Computed properties of Zr2MnIr2CoAl2 (P-4m2)

Zr2MnIr2CoAl2 was derived from Zr2MnIr2NiAl2 (P-4m2) by replacing Ni by Co.

We optimised the atoms and lattice with plane-wave PBEsol in our DFT code, keeping the symmetry. We then ran PBEsol+SOC (VASP) on the result. For comparison we relaxed it with the machine-learned potential MACE-MPA-0 and r2SCAN (VASP).

Computing times, on virtual CPUs of a shared AMD EPYC server
Method | k-points | One run
PBEsol (our DFT code) | 8×8×6 | 90 s on 1 CPU
PBEsol+SOC (VASP) | 8×8×6 | not given
r2SCAN (VASP) | 8×8×6 | not given
MACE-MPA-0 | n/a | under 1 s on 1 CPU
PBEsol+DMFT (w2dynamics) | 10×10×6 | not given
One run is the wall time to compute the 8-atom cell from scratch, at fixed geometry with those k-points, plus any analysis of its bands, orbitals and charges, which differs between methods. DMFT's k-points and times are for primitive cells, which can have fewer atoms, and one run covers its bands and all the iterations of its loop.

The formation energy's elemental references include antiferromagnetic fcc Mn. The density of states is a broadened average over interpolated bands, and can be 20% or more from the value at the Fermi level itself. The spins were started parallel, and another order may lie lower.

The crystal is tetragonal (P-4m2). Its primitive cell in extended XYZ format, in Å:
8
Lattice="4.3634 0 0 0 4.3634 0 0 0 6.1654" pbc="T T T"
Al 0 2.182 4.64
Al 2.182 0 1.525
Mn 0 0 0
Co 2.182 2.182 3.083
Zr 0 2.182 1.539
Zr 2.182 0 4.626
Ir 2.182 2.182 0
Ir 0 0 3.083

Formation energy (eV/atom): MACE-MPA-0 gives −0.652
Spin moment per atom (μB): PBEsol+SOC gives 0.00, r2SCAN gives 0.74
Volume per atom (Å³): MACE-MPA-0 gives 15.44
Bulk modulus (GPa): MACE-MPA-0 gives 171
Density of states at E_F (states/eV per atom): PBEsol+SOC gives 0.50, r2SCAN gives 0.41

r2SCAN-L in the program VASP has no result, as it failed a test of convergence. The hybrid HSE03 in our DFT code has no result, as its electronic state failed the program's own checks. Dynamical mean-field theory (PBEsol+DMFT in w2dynamics; U = 7.3 eV and J = 0.88 eV on Co d; U = 6 eV and J = 0.76 eV on Mn d) describes the paramagnet at 600 K. Such results depend on U and J. The paramagnet is a Fermi liquid. It has a mass enhancement of 1.7 and unscreened d moments of up to 0.8 μB.

At 0 K, MACE-MPA-0 finds no imaginary vibration in a supercell of 64 atoms.